Relaxed structures: CoRhF6

In CoRhF6, every F atom was replaced by H, Cl or Br. Each began in the structure of CoRhF6, and the atoms and the lattice relaxed within its symmetry.

CoRhF6 (R-3), spin-polarized, relaxed in r2SCAN (VASP):
{"group": "R-3", "cell": {"a": 4.913, "c": 13.506}, "sites": [["Co", "3a", 0, 0, 0], ["F", "18f", 0.0002, 0.6458, 0.2507], ["Rh", "3b", 0, 0, 0.5]]}

CoRhH6 (R-3), unstable to distortion according to a learned potential, relaxed in PBEsol (Quantum ESPRESSO):
{"group": "R-3", "cell": {"a": 3.962, "c": 10.221}, "sites": [["Co", "3a", 0, 0, 0], ["H", "18f", 0.0179, 0.7115, 0.7472], ["Rh", "3b", 0, 0, 0.5]]}

CoRhCl6 (R-3), spin-polarized, relaxed in PBEsol (Quantum ESPRESSO):
{"group": "R-3", "cell": {"a": 5.829, "c": 15.707}, "sites": [["Cl", "18f", 0.0018, 0.6624, 0.2503], ["Co", "3a", 0, 0, 0], ["Rh", "3b", 0, 0, 0.5]]}

CoRhBr6 (R-3), spin-polarized, relaxed in PBEsol (Quantum ESPRESSO):
{"group": "R-3", "cell": {"a": 6.178, "c": 16.598}, "sites": [["Br", "18f", 0.0004, 0.6679, 0.4163], ["Co", "3a", 0, 0, 0], ["Rh", "3b", 0, 0, 0.5]]}
